Relaxed structures: CsMgH3

In CsMgH3, a fraction x of the Cs atoms was replaced by Rb. Every composition used one cell of 15 atoms with 3 of these sites, and the atoms and the lattice relaxed.

CsMgH3 (R-3m), relaxed in LDA (VASP):
{"group": "R-3m", "cell": {"a": 6.04, "c": 21.764}, "sites": [["Cs", "3a", 0, 0, 0], ["Cs", "6c", 0, 0, 0.2136], ["H", "9e", 0, 0.5, 0], ["H", "18h", 0.052, 0.526, 0.2261], ["Mg", "3b", 0, 0, 0.5], ["Mg", "6c", 0, 0, 0.3783]]}

CsMgH3 (R-3m), relaxed in r2SCAN+SOC (our DFT code):
{"group": "R-3m", "cell": {"a": 6.232, "c": 22.252}, "sites": [["Cs", "3a", 0, 0, 0], ["Cs", "6c", 0, 0, 0.2132], ["H", "9e", 0, 0.5, 0], ["H", "18h", 0.0611, 0.5305, 0.2258], ["Mg", "3b", 0, 0, 0.5], ["Mg", "6c", 0, 0, 0.3791]]}

Cs2RbMg3H9 (R-3m), relaxed in PBEsol (our DFT code):
{"group": "R-3m", "cell": {"a": 6.064, "c": 22.039}, "sites": [["Cs", "6c", 0, 0, 0.2141], ["H", "9e", 0, 0.5, 0], ["H", "18h", 0.0511, 0.5256, 0.2263], ["Mg", "3b", 0, 0, 0.5], ["Mg", "6c", 0, 0, 0.3784], ["Rb", "3a", 0, 0, 0]]}

Cs2RbMg3H9 (R-3m), relaxed in LDA (VASP):
{"group": "R-3m", "cell": {"a": 5.965, "c": 21.712}, "sites": [["Cs", "6c", 0, 0, 0.2139], ["H", "9e", 0, 0.5, 0], ["H", "18h", 0.0482, 0.5241, 0.2265], ["Mg", "3b", 0, 0, 0.5], ["Mg", "6c", 0, 0, 0.378], ["Rb", "3a", 0, 0, 0]]}

Cs2RbMg3H9 (R-3m), relaxed in r2SCAN+SOC (our DFT code):
{"group": "R-3m", "cell": {"a": 6.147, "c": 22.177}, "sites": [["Cs", "6c", 0, 0, 0.2134], ["H", "9e", 0, 0.5, 0], ["H", "18h", 0.0572, 0.5286, 0.2262], ["Mg", "3b", 0, 0, 0.5], ["Mg", "6c", 0, 0, 0.3787], ["Rb", "3a", 0, 0, 0]]}

CsRb2Mg3H9 (R3m), relaxed in PBEsol (our DFT code):
{"group": "R3m", "cell": {"a": 5.997, "c": 21.993}, "sites": [["Cs", "3a", 0, 0, 0.2144], ["H", "9b", 0.0473, 0.5236, 0.2259], ["H", "9b", 0.1674, 0.3347, 0.3339], ["H", "9b", 0.1903, 0.3806, 0.1072], ["Mg", "3a", 0, 0, 0.3787], ["Mg", "3a", 0, 0, 0.4999], ["Mg", "3a", 0, 0, 0.6216], ["Rb", "3a", 0, 0, 0.7848], ["Rb", "3a", 0, 0, 0.9998]]}

RbMgH3 (R-3m), relaxed in r2SCAN (our DFT code):
{"group": "R-3m", "cell": {"a": 5.975, "c": 22.0}, "sites": [["H", "9e", 0, 0.5, 0], ["H", "18h", 0.0478, 0.5239, 0.2256], ["Mg", "3b", 0, 0, 0.5], ["Mg", "6c", 0, 0, 0.3788], ["Rb", "3a", 0, 0, 0], ["Rb", "6c", 0, 0, 0.2143]]}

RbMgH3 (R-3m), relaxed in PBEsol (our DFT code):
{"group": "R-3m", "cell": {"a": 5.918, "c": 21.93}, "sites": [["H", "9e", 0, 0.5, 0], ["H", "18h", 0.0428, 0.5214, 0.2257], ["Mg", "3b", 0, 0, 0.5], ["Mg", "6c", 0, 0, 0.3788], ["Rb", "3a", 0, 0, 0], ["Rb", "6c", 0, 0, 0.215]]}

RbMgH3 (R-3m), relaxed in r2SCAN+SOC (our DFT code):
{"group": "R-3m", "cell": {"a": 5.975, "c": 21.999}, "sites": [["H", "9e", 0, 0.5, 0], ["H", "18h", 0.0478, 0.5239, 0.2256], ["Mg", "3b", 0, 0, 0.5], ["Mg", "6c", 0, 0, 0.3788], ["Rb", "3a", 0, 0, 0], ["Rb", "6c", 0, 0, 0.2143]]}
